Relaxed structures: SnNi2Se3

Films of SnNi2Se3 with (0001) faces were cut to different thicknesses. Each has the bulk's composition, and bare surfaces. Indices refer to the conventional cell of the ordered crystal (P-3m1). The in-plane lattice was held at the bulk's, and all atoms relaxed.

The (0001) surface of SnNi2Se3 (P-3m1), 5.1 Å film, relaxed in r2SCAN (VASP):
12
Lattice="7.1404 0 0 -3.5702 6.1837 0 0 0 16.3605" pbc="T T F"
Sn 0 4.122 6.591
Se 1.829 1.056 7.013
Se 5.312 1.056 7.013
Se 3.57 4.072 7.013
Ni 0 0 8.18
Ni 3.57 0 8.18
Ni -1.785 3.092 8.18
Ni 1.785 3.092 8.18
Se 0 2.111 9.348
Se -1.742 5.128 9.348
Se 1.742 5.128 9.348
Sn 3.57 2.061 9.769

The (0001) surface of SnNi2Se3 (P-3m1), 5.1 Å film, relaxed in PBEsol (VASP):
12
Lattice="7.0801 0 0 -3.5401 6.1316 0 0 0 16.3605" pbc="T T F"
Sn 0 4.088 6.592
Se 1.805 1.042 7.024
Se 5.275 1.042 7.024
Se 3.54 4.047 7.024
Ni 0 0 8.18
Ni 3.54 0 8.18
Ni -1.77 3.066 8.18
Ni 1.77 3.066 8.18
Se 0 2.084 9.337
Se -1.735 5.09 9.337
Se 1.735 5.09 9.337
Sn 3.54 2.044 9.769

The (0001) surface of SnNi2Se3 (P-3m1), 10.1 Å film, relaxed in r2SCAN (VASP):
24
Lattice="7.1404 0 0 -3.5702 6.1837 0 0 0 21.4241" pbc="T T F"
Sn 0 4.122 6.665
Se 1.822 1.052 6.839
Se 5.318 1.052 6.839
Se 3.57 4.08 6.839
Ni 0 0 8.058
Ni 3.57 0.117 8.125
Ni 1.886 3.034 8.125
Ni 5.254 3.034 8.125
Se 0 2.138 9.247
Se -1.718 5.115 9.247
Se 1.718 5.115 9.247
Sn 3.57 2.061 10.025
Sn 0 4.122 11.399
Se 1.852 1.069 12.177
Se 5.289 1.069 12.177
Se 3.57 4.045 12.177
Ni -1.684 3.15 13.299
Ni 1.684 3.15 13.299
Ni 0 6.067 13.299
Ni 0 0 13.366
Se 0 2.104 14.585
Se -1.748 5.132 14.585
Se 1.748 5.132 14.585
Sn 3.57 2.061 14.759

The (0001) surface of SnNi2Se3 (P-3m1), 10.1 Å film, relaxed in PBEsol (VASP):
24
Lattice="7.0801 0 0 -3.5401 6.1316 0 0 0 21.4241" pbc="T T F"
Sn 0 4.088 6.732
Se 1.786 1.031 6.886
Se 5.294 1.031 6.886
Se 3.54 4.069 6.886
Ni 0 0 8.115
Ni 3.54 0.14 8.168
Ni 1.891 2.996 8.168
Ni 5.189 2.996 8.168
Se 0 2.105 9.273
Se -1.717 5.079 9.273
Se 1.717 5.079 9.273
Sn 3.54 2.044 10.004
Sn 0 4.088 11.42
Se 1.823 1.053 12.151
Se 5.257 1.053 12.151
Se 3.54 4.027 12.151
Ni 0 0 13.309
Ni -1.649 3.136 13.256
Ni 1.649 3.136 13.256
Ni 0 5.991 13.256
Se 0 2.063 14.538
Se -1.754 5.1 14.538
Se 1.754 5.1 14.538
Sn 3.54 2.044 14.693

The (0001) surface of SnNi2Se3 (P-3m1), 15.2 Å film, relaxed in r2SCAN (VASP):
36
Lattice="7.1404 0 0 -3.5702 6.1837 0 0 0 26.4877" pbc="T T F"
Sn 0 4.122 6.545
Se 1.823 1.052 6.753
Se 5.318 1.052 6.753
Se 3.57 4.079 6.753
Ni 0 0 7.967
Ni 3.57 0.101 8.025
Ni 1.873 3.041 8.025
Ni 5.268 3.041 8.025
Se 0 2.13 9.143
Se -1.726 5.119 9.143
Se 1.726 5.119 9.143
Sn 3.57 2.061 9.949
Sn 0 4.122 11.49
Se 1.855 1.071 12.027
Se 5.285 1.071 12.027
Se 3.57 4.042 12.027
Ni 0 0 13.244
Ni 3.57 0 13.244
Ni -1.785 3.092 13.244
Ni 1.785 3.092 13.244
Se 0 2.142 14.461
Se -1.715 5.113 14.461
Se 1.715 5.113 14.461
Sn 3.57 2.061 14.998
Sn 0 4.122 16.539
Se 1.845 1.065 17.345
Se 5.296 1.065 17.345
Se 3.57 4.054 17.345
Ni 0 0 18.52
Ni -1.698 3.142 18.463
Ni 1.698 3.142 18.463
Ni 0 6.083 18.463
Se 0 2.105 19.735
Se -1.748 5.131 19.735
Se 1.748 5.131 19.735
Sn 3.57 2.061 19.942

The (0001) surface of SnNi2Se3 (P-3m1), 15.2 Å film, relaxed in PBEsol (VASP):
36
Lattice="7.0801 0 0 -3.5401 6.1316 0 0 0 26.4877" pbc="T T F"
Sn 0 4.088 6.67
Se 1.789 1.033 6.865
Se 5.292 1.033 6.865
Se 3.54 4.066 6.865
Ni 0 0 8.086
Ni 3.54 0.118 8.133
Ni 1.873 3.007 8.133
Ni 5.208 3.007 8.133
Se 0 2.1 9.24
Se -1.721 5.082 9.24
Se 1.721 5.082 9.24
Sn 3.54 2.044 9.964
Sn 0 4.088 11.546
Se 1.82 1.051 12.037
Se 5.26 1.051 12.037
Se 3.54 4.03 12.037
Ni 0 0 13.244
Ni 3.54 0 13.244
Ni -1.77 3.066 13.244
Ni 1.77 3.066 13.244
Se 0 2.101 14.451
Se -1.72 5.081 14.451
Se 1.72 5.081 14.451
Sn 3.54 2.044 14.942
Sn 0 4.088 16.524
Se 1.819 1.05 17.248
Se 5.261 1.05 17.248
Se 3.54 4.032 17.248
Ni 0 0 18.402
Ni -1.668 3.125 18.355
Ni 1.668 3.125 18.355
Ni 0 6.013 18.355
Se 0 2.065 19.623
Se -1.751 5.099 19.623
Se 1.751 5.099 19.623
Sn 3.54 2.044 19.818
